Relaxed structures: In3AlPAs3

A uniaxial stress strained In3AlPAs3 along [1-100]. Positive strain is tensile. Indices refer to the conventional cell of the ordered crystal (R3m). The atoms and the rest of the lattice relaxed, so that the only stress is the imposed one.

In3AlPAs3 (R3m), relaxed in HSE06:
{"group": "R3m", "cell": {"a": 4.205, "c": 41.258}, "sites": [["Al", "3a", 0, 0, 0.938], ["As", "3a", 0, 0, 0.2536], ["As", "3a", 0, 0, 0.4997], ["As", "3a", 0, 0, 0.9974], ["In", "3a", 0, 0, 0.1894], ["In", "3a", 0, 0, 0.4358], ["In", "3a", 0, 0, 0.6871], ["P", "3a", 0, 0, 0.7489]]}

In3AlPAs3 (R3m), relaxed in r2SCAN:
{"group": "R3m", "cell": {"a": 4.205, "c": 41.261}, "sites": [["Al", "3a", 0, 0, 0.062], ["As", "3a", 0, 0, 0.0027], ["As", "3a", 0, 0, 0.5002], ["As", "3a", 0, 0, 0.7463], ["In", "3a", 0, 0, 0.313], ["In", "3a", 0, 0, 0.5641], ["In", "3a", 0, 0, 0.8105], ["P", "3a", 0, 0, 0.2511]]}

In3AlPAs3 (R3m), relaxed in r2SCAN+D4:
{"group": "R3m", "cell": {"a": 4.191, "c": 41.126}, "sites": [["Al", "3a", 0, 0, 0.0621], ["As", "3a", 0, 0, 0.0027], ["As", "3a", 0, 0, 0.5003], ["As", "3a", 0, 0, 0.7462], ["In", "3a", 0, 0, 0.313], ["In", "3a", 0, 0, 0.5641], ["In", "3a", 0, 0, 0.8105], ["P", "3a", 0, 0, 0.2511]]}

In3AlPAs3 (R3m), relaxed in HISS:
{"group": "R3m", "cell": {"a": 4.179, "c": 41.001}, "sites": [["Al", "3a", 0, 0, 0.938], ["As", "3a", 0, 0, 0.2535], ["As", "3a", 0, 0, 0.4997], ["As", "3a", 0, 0, 0.9976], ["In", "3a", 0, 0, 0.1893], ["In", "3a", 0, 0, 0.4358], ["In", "3a", 0, 0, 0.6871], ["P", "3a", 0, 0, 0.749]]}

In3AlPAs3 (R3m), -3% uniaxial strain along [1-100], relaxed in HSE06:
{"group": "Cm", "cell": {"a": 7.065, "b": 4.253, "c": 14.057, "beta": 100.52}, "sites": [["Al", "2a", 0.0624, 0, 0.1857], ["As", "2a", 0.0012, 0, 0.0084], ["As", "2a", 0.2445, 0.5, 0.2395], ["As", "2a", 0.4989, 0, 0.5014], ["In", "2a", 0.0657, 0.5, 0.6919], ["In", "2a", 0.3127, 0.5, 0.431], ["In", "2a", 0.3151, 0, 0.9382], ["P", "2a", 0.2495, 0, 0.7538]]}

In3AlPAs3 (R3m), -3% uniaxial strain along [1-100], relaxed in PBEsol:
{"group": "Cm", "cell": {"a": 7.044, "b": 4.243, "c": 14.008, "beta": 100.58}, "sites": [["Al", "2a", 0.4373, 0.5, 0.814], ["As", "2a", 0.0013, 0.5, 0.4985], ["As", "2a", 0.2556, 0, 0.7606], ["As", "2a", 0.4987, 0.5, 0.9916], ["In", "2a", 0.1848, 0.5, 0.062], ["In", "2a", 0.1875, 0, 0.569], ["In", "2a", 0.4341, 0, 0.308], ["P", "2a", 0.2506, 0.5, 0.2463]]}

In3AlPAs3 (R3m), -3% uniaxial strain along [1-100], relaxed in r2SCAN:
{"group": "Cm", "cell": {"a": 7.065, "b": 4.254, "c": 14.059, "beta": 100.55}, "sites": [["Al", "2a", 0.0624, 0, 0.1858], ["As", "2a", 0.0014, 0, 0.0087], ["As", "2a", 0.2444, 0.5, 0.2393], ["As", "2a", 0.4988, 0, 0.5013], ["In", "2a", 0.0657, 0.5, 0.6918], ["In", "2a", 0.3126, 0.5, 0.4309], ["In", "2a", 0.3152, 0, 0.9384], ["P", "2a", 0.2495, 0, 0.7539]]}

In3AlPAs3 (R3m), -3% uniaxial strain along [1-100], relaxed in r2SCAN+D4:
{"group": "Cm", "cell": {"a": 7.041, "b": 4.24, "c": 14.015, "beta": 100.57}, "sites": [["Al", "2a", 0.4376, 0.5, 0.8141], ["As", "2a", 0.0012, 0.5, 0.4987], ["As", "2a", 0.2557, 0, 0.7608], ["As", "2a", 0.4986, 0.5, 0.9911], ["In", "2a", 0.1847, 0.5, 0.0617], ["In", "2a", 0.1875, 0, 0.5693], ["In", "2a", 0.4342, 0, 0.3082], ["P", "2a", 0.2506, 0.5, 0.2461]]}

In3AlPAs3 (R3m), -1.5% uniaxial strain along [1-100], relaxed in HSE06:
{"group": "Cm", "cell": {"a": 7.174, "b": 4.228, "c": 14.012, "beta": 100.24}, "sites": [["Al", "2a", 0.0621, 0, 0.1858], ["As", "2a", 0.0019, 0, 0.008], ["As", "2a", 0.2455, 0.5, 0.2393], ["As", "2a", 0.4996, 0, 0.5011], ["In", "2a", 0.0649, 0.5, 0.6922], ["In", "2a", 0.3116, 0.5, 0.4314], ["In", "2a", 0.314, 0, 0.9385], ["P", "2a", 0.2503, 0, 0.7536]]}

In3AlPAs3 (R3m), -1.5% uniaxial strain along [1-100], relaxed in PBEsol:
{"group": "Cm", "cell": {"a": 7.153, "b": 4.216, "c": 13.96, "beta": 100.26}, "sites": [["Al", "2a", 0.4377, 0.5, 0.8138], ["As", "2a", 0.0004, 0.5, 0.4988], ["As", "2a", 0.2546, 0, 0.7608], ["As", "2a", 0.4981, 0.5, 0.992], ["In", "2a", 0.186, 0.5, 0.0617], ["In", "2a", 0.1885, 0, 0.5686], ["In", "2a", 0.435, 0, 0.3077], ["P", "2a", 0.2497, 0.5, 0.2466]]}

In3AlPAs3 (R3m), -1.5% uniaxial strain along [1-100], relaxed in r2SCAN:
{"group": "Cm", "cell": {"a": 7.174, "b": 4.228, "c": 14.013, "beta": 100.25}, "sites": [["Al", "2a", 0.0621, 0, 0.1859], ["As", "2a", 0.002, 0, 0.0084], ["As", "2a", 0.2454, 0.5, 0.239], ["As", "2a", 0.4996, 0, 0.501], ["In", "2a", 0.0649, 0.5, 0.6921], ["In", "2a", 0.3115, 0.5, 0.4312], ["In", "2a", 0.314, 0, 0.9386], ["P", "2a", 0.2504, 0, 0.7536]]}

In3AlPAs3 (R3m), -1.5% uniaxial strain along [1-100], relaxed in r2SCAN+D4:
{"group": "Cm", "cell": {"a": 7.15, "b": 4.214, "c": 13.968, "beta": 100.26}, "sites": [["Al", "2a", 0.4378, 0.5, 0.8139], ["As", "2a", 0.0004, 0.5, 0.4989], ["As", "2a", 0.2547, 0, 0.761], ["As", "2a", 0.4979, 0.5, 0.9915], ["In", "2a", 0.1859, 0.5, 0.0614], ["In", "2a", 0.1885, 0, 0.5689], ["In", "2a", 0.4351, 0, 0.3079], ["P", "2a", 0.2497, 0.5, 0.2464]]}

In3AlPAs3 (R3m), +1.5% uniaxial strain along [1-100], relaxed in HSE06:
{"group": "Cm", "cell": {"a": 7.393, "b": 4.185, "c": 13.918, "beta": 99.83}, "sites": [["Al", "2a", 0.062, 0, 0.1861], ["As", "2a", 0.0008, 0.5, 0.5005], ["As", "2a", 0.0032, 0, 0.0073], ["As", "2a", 0.2471, 0.5, 0.2388], ["In", "2a", 0.0635, 0.5, 0.6929], ["In", "2a", 0.3097, 0.5, 0.4322], ["In", "2a", 0.312, 0, 0.9392], ["P", "2a", 0.2518, 0, 0.753]]}

In3AlPAs3 (R3m), +1.5% uniaxial strain along [1-100], relaxed in PBEsol:
{"group": "Cm", "cell": {"a": 7.371, "b": 4.171, "c": 13.861, "beta": 99.81}, "sites": [["Al", "2a", 0.062, 0, 0.1866], ["As", "2a", 0.0009, 0.5, 0.5006], ["As", "2a", 0.0031, 0, 0.0073], ["As", "2a", 0.2471, 0.5, 0.2386], ["In", "2a", 0.0635, 0.5, 0.693], ["In", "2a", 0.3097, 0.5, 0.4321], ["In", "2a", 0.3119, 0, 0.939], ["P", "2a", 0.2517, 0, 0.7528]]}

In3AlPAs3 (R3m), +1.5% uniaxial strain along [1-100], relaxed in r2SCAN:
{"group": "Cm", "cell": {"a": 7.393, "b": 4.184, "c": 13.919, "beta": 99.81}, "sites": [["Al", "2a", 0.062, 0, 0.1862], ["As", "2a", 0.0008, 0.5, 0.5004], ["As", "2a", 0.0033, 0, 0.0076], ["As", "2a", 0.247, 0.5, 0.2386], ["In", "2a", 0.0634, 0.5, 0.6927], ["In", "2a", 0.3096, 0.5, 0.432], ["In", "2a", 0.312, 0, 0.9393], ["P", "2a", 0.2518, 0, 0.7531]]}

In3AlPAs3 (R3m), +1.5% uniaxial strain along [1-100], relaxed in r2SCAN+D4:
{"group": "Cm", "cell": {"a": 7.368, "b": 4.17, "c": 13.872, "beta": 99.8}, "sites": [["Al", "2a", 0.062, 0, 0.1864], ["As", "2a", 0.0008, 0.5, 0.5005], ["As", "2a", 0.0033, 0, 0.0077], ["As", "2a", 0.247, 0.5, 0.2385], ["In", "2a", 0.0634, 0.5, 0.6927], ["In", "2a", 0.3096, 0.5, 0.4319], ["In", "2a", 0.312, 0, 0.9393], ["P", "2a", 0.2518, 0, 0.753]]}

In3AlPAs3 (R3m), +3% uniaxial strain along [1-100], relaxed in HSE06:
{"group": "Cm", "cell": {"a": 7.502, "b": 4.166, "c": 13.872, "beta": 99.69}, "sites": [["Al", "2a", 0.0621, 0, 0.1863], ["As", "2a", 0.0013, 0.5, 0.5002], ["As", "2a", 0.0037, 0, 0.0069], ["As", "2a", 0.2478, 0.5, 0.2386], ["In", "2a", 0.0629, 0.5, 0.6932], ["In", "2a", 0.3088, 0.5, 0.4326], ["In", "2a", 0.3112, 0, 0.9395], ["P", "2a", 0.2523, 0, 0.7527]]}

In3AlPAs3 (R3m), +3% uniaxial strain along [1-100], relaxed in PBEsol:
{"group": "Cm", "cell": {"a": 7.48, "b": 4.152, "c": 13.81, "beta": 99.64}, "sites": [["Al", "2a", 0.062, 0, 0.1868], ["As", "2a", 0.0014, 0.5, 0.5002], ["As", "2a", 0.0036, 0, 0.0069], ["As", "2a", 0.2478, 0.5, 0.2383], ["In", "2a", 0.0629, 0.5, 0.6934], ["In", "2a", 0.3088, 0.5, 0.4325], ["In", "2a", 0.311, 0, 0.9394], ["P", "2a", 0.2523, 0, 0.7525]]}

In3AlPAs3 (R3m), +3% uniaxial strain along [1-100], relaxed in r2SCAN:
{"group": "Cm", "cell": {"a": 7.502, "b": 4.165, "c": 13.871, "beta": 99.66}, "sites": [["Al", "2a", 0.0622, 0, 0.1864], ["As", "2a", 0.0013, 0.5, 0.5001], ["As", "2a", 0.0038, 0, 0.0073], ["As", "2a", 0.2477, 0.5, 0.2383], ["In", "2a", 0.0628, 0.5, 0.6931], ["In", "2a", 0.3087, 0.5, 0.4324], ["In", "2a", 0.3112, 0, 0.9396], ["P", "2a", 0.2523, 0, 0.7528]]}

In3AlPAs3 (R3m), +3% uniaxial strain along [1-100], relaxed in r2SCAN+D4:
{"group": "Cm", "cell": {"a": 7.477, "b": 4.15, "c": 13.823, "beta": 99.64}, "sites": [["Al", "2a", 0.0622, 0, 0.1865], ["As", "2a", 0.0013, 0.5, 0.5001], ["As", "2a", 0.0038, 0, 0.0073], ["As", "2a", 0.2477, 0.5, 0.2382], ["In", "2a", 0.0628, 0.5, 0.6931], ["In", "2a", 0.3087, 0.5, 0.4323], ["In", "2a", 0.3111, 0, 0.9396], ["P", "2a", 0.2524, 0, 0.7527]]}

In3AlPAs3 (R3m), +3% uniaxial strain along [1-100], relaxed in HISS:
{"group": "Cm", "cell": {"a": 7.455, "b": 4.14, "c": 13.786, "beta": 99.69}, "sites": [["Al", "2a", 0.0621, 0, 0.1863], ["As", "2a", 0.0013, 0.5, 0.5002], ["As", "2a", 0.0036, 0, 0.0066], ["As", "2a", 0.2479, 0.5, 0.239], ["In", "2a", 0.0629, 0.5, 0.6931], ["In", "2a", 0.3088, 0.5, 0.4329], ["In", "2a", 0.3111, 0, 0.9393], ["P", "2a", 0.2523, 0, 0.7526]]}

In3AlPAs3 (R3m), +3% uniaxial strain along [1-100], other dimensions held, relaxed in HSE06:
{"group": "Cm", "cell": {"a": 7.502, "b": 4.205, "c": 13.978, "beta": 100.31}, "sites": [["Al", "2a", 0.4377, 0.5, 0.814], ["As", "2a", 0.2521, 0, 0.7612], ["As", "2a", 0.4965, 0.5, 0.9932], ["As", "2a", 0.4986, 0, 0.4998], ["In", "2a", 0.1888, 0.5, 0.0605], ["In", "2a", 0.1909, 0, 0.5674], ["In", "2a", 0.4373, 0, 0.3068], ["P", "2a", 0.2481, 0.5, 0.2471]]}

In3AlPAs3 (R3m), +3% uniaxial strain along [1-100], other dimensions held, relaxed in PBEsol:
{"group": "Cm", "cell": {"a": 7.48, "b": 4.193, "c": 13.924, "beta": 100.32}, "sites": [["Al", "2a", 0.0623, 0, 0.1865], ["As", "2a", 0.0015, 0.5, 0.5003], ["As", "2a", 0.0035, 0, 0.0068], ["As", "2a", 0.248, 0.5, 0.2386], ["In", "2a", 0.0626, 0.5, 0.6933], ["In", "2a", 0.3091, 0.5, 0.4326], ["In", "2a", 0.3111, 0, 0.9393], ["P", "2a", 0.2519, 0, 0.7526]]}

In3AlPAs3 (R3m), +3% uniaxial strain along [1-100], other dimensions held, relaxed in r2SCAN:
{"group": "Cm", "cell": {"a": 7.502, "b": 4.205, "c": 13.979, "beta": 100.3}, "sites": [["Al", "2a", 0.0624, 0, 0.1861], ["As", "2a", 0.0015, 0.5, 0.5002], ["As", "2a", 0.0036, 0, 0.0072], ["As", "2a", 0.2479, 0.5, 0.2385], ["In", "2a", 0.0625, 0.5, 0.693], ["In", "2a", 0.3091, 0.5, 0.4325], ["In", "2a", 0.3112, 0, 0.9396], ["P", "2a", 0.2519, 0, 0.7529]]}

In3AlPAs3 (R3m), +3% uniaxial strain along [1-100], other dimensions held, relaxed in r2SCAN+D4:
{"group": "Cm", "cell": {"a": 7.477, "b": 4.191, "c": 13.933, "beta": 100.3}, "sites": [["Al", "2a", 0.4376, 0.5, 0.8137], ["As", "2a", 0.252, 0, 0.7616], ["As", "2a", 0.4964, 0.5, 0.9927], ["As", "2a", 0.4985, 0, 0.4998], ["In", "2a", 0.189, 0.5, 0.0604], ["In", "2a", 0.1909, 0, 0.5676], ["In", "2a", 0.4375, 0, 0.307], ["P", "2a", 0.2481, 0.5, 0.2471]]}
